Relaxed structures: Ga2AlNAs2

In Ga2AlNAs2, one As atom in 10 (next to 4 Ga) was replaced by Ge, Te or Bi. All runs used one cell of 30 atoms, in which the atoms and the lattice relaxed.

Ge substituting for As (next to 4 Ga) in Ga2AlNAs2 (Imm2), 1 in 10, relaxed in PBE (VASP):
30
Lattice="-3.8666 -7.3238 0 7.7309 -3.6607 0 1.9321 -5.4922 7.9473" pbc="T T T"
As -1.942 -7.329 1.072
As 1.945 -7.341 1.087
As 5.798 -7.323 1.064
As 5.806 -3.655 1.072
As 1.919 -3.644 1.087
Ga 5.821 -9.157 2.637
Ga 1.932 -5.492 2.634
Ga 5.774 -5.488 2.637
Ga 1.931 -9.162 2.673
Ga -1.933 -9.146 2.673
As 3.834 -12.824 4.111
Ge -0.001 -9.154 4.08
As 3.895 -9.145 4.111
As 0.011 -5.535 4.118
As 3.853 -5.449 4.118
Ga 3.864 -10.984 5.723
Ga 3.871 -7.31 5.718
Ga 7.724 -7.335 5.718
Ga 0.004 -10.926 5.751
Ga -0.007 -7.382 5.751
N 5.756 -14.651 6.714
N 1.959 -10.991 6.724
N 5.77 -10.978 6.724
N 1.973 -7.318 6.714
N 5.798 -7.323 6.708
Al 1.941 -12.817 7.544
Al 5.785 -12.817 7.524
Al 1.943 -9.151 7.524
Al 5.788 -9.152 7.544
Al 1.932 -5.492 7.523

Te substituting for As (next to 4 Ga) in Ga2AlNAs2 (Imm2), 1 in 10, relaxed in PBE (VASP):
30
Lattice="-3.8864 -7.4761 0 7.7612 -3.732 0 1.9374 -5.6041 7.9163" pbc="T T T"
As 5.818 -7.47 1.096
As -1.943 -7.429 1.057
As 1.945 -7.422 1.055
As 1.93 -3.786 1.055
As 5.818 -3.779 1.057
Ga -2.153 -9.346 2.47
Ga 2.142 -9.338 2.47
Ga 5.837 -9.329 2.647
Ga 5.799 -5.611 2.647
Ga 1.937 -5.604 2.659
Te -0.006 -9.342 4.043
As 3.843 -13.074 4.141
As 3.906 -9.342 4.141
As 0.006 -5.604 4.144
As 3.869 -5.604 4.144
Ga 3.875 -11.208 5.71
Ga 3.87 -7.472 5.704
Ga 7.766 -7.468 5.704
Ga -0.017 -11.305 5.82
Ga 0.005 -7.379 5.82
N 5.801 -14.933 6.703
N 1.913 -11.227 6.698
N 5.836 -11.19 6.698
N 1.949 -7.484 6.703
N 5.818 -7.47 6.687
Al 1.939 -13.104 7.486
Al 5.826 -13.054 7.498
Al 1.924 -9.362 7.498
Al 5.81 -9.312 7.486
Al 1.937 -5.604 7.495

Bi substituting for As (next to 4 Ga) in Ga2AlNAs2 (Imm2), 1 in 10, relaxed in PBE (VASP):
30
Lattice="-3.8791 -7.4937 0 7.7591 -3.7473 0 1.94 -5.6205 7.9094" pbc="T T T"
As 1.966 -7.461 1.059
As 5.82 -7.494 1.087
As -1.946 -7.445 1.052
As 1.914 -3.78 1.059
As 5.826 -3.796 1.052
Ga -2.15 -9.359 2.489
Ga 2.15 -9.375 2.489
Ga 5.873 -9.36 2.638
Ga 1.94 -5.62 2.64
Ga 5.766 -5.628 2.638
Bi 0 -9.367 4.026
As 3.814 -13.1 4.126
As 3.946 -9.382 4.126
As 0.027 -5.593 4.142
As 3.853 -5.648 4.142
Ga 3.88 -11.241 5.7
Ga 3.872 -7.513 5.69
Ga 7.767 -7.475 5.69
Ga -0.003 -11.32 5.786
Ga 0.003 -7.415 5.786
N 5.766 -14.988 6.716
N 1.954 -11.281 6.717
N 5.806 -11.201 6.717
N 1.994 -7.494 6.716
N 5.82 -7.494 6.693
Al 1.954 -13.144 7.5
Al 5.831 -13.092 7.479
Al 1.929 -9.39 7.479
Al 5.806 -9.338 7.5
Al 1.94 -5.62 7.48
